Crystal record: AgNaSe (Pnma)

This crystal was built from AgTlSe (Pnma) by replacing Tl by Na.

Method
VASP relaxed the cell in PBE, with PBE PAW potentials (Na_pv, Se, Ag), a 450 eV cutoff, Gaussian smearing of 0.1 eV. A copy was also relaxed with the machine-learned potential PET-OMat-S.

Computing times, on virtual CPUs of a shared server
Method | k-points | One run
PBE (VASP) | 4×7×5 | 2.8 min on 2 CPUs
PET-OMat-S | n/a | under 1 s on 1 CPU
One run is the wall time to compute the 12-atom cell from scratch, at fixed geometry with those k-points, plus any analysis of its bands, orbitals and charges, which differs between methods.

The cell's proportions changed by 22% as it relaxed.

Properties
Property | Method and value
Formation energy (eV/atom) | PBE gives −0.629, PET-OMat-S gives −0.628
Volume per atom (Å³) | PBE gives 21.94, PET-OMat-S gives 21.98
Bulk modulus (GPa) | PET-OMat-S gives 40

It has no band gap in PBE.

Stability
At 0 K, PET-OMat-S finds no imaginary vibration in a supercell of 24 atoms.

Structure
The crystal is orthorhombic (Pnma). Its primitive cell in extended XYZ format, in Å:
12
Lattice="7.4005 0 0 0 4.3353 0 0 0 8.205" pbc="T T T"
Se 1.806 3.251 5.135
Se 5.594 1.084 3.07
Se 5.506 3.251 7.172
Se 1.894 1.084 1.033
Ag 4.666 1.084 0.47
Ag 2.734 3.251 7.735
Ag 0.966 1.084 3.633
Ag 6.434 3.251 4.572
Na 7.157 3.251 1.441
Na 0.244 1.084 6.764
Na 3.457 3.251 2.661
Na 3.944 1.084 5.544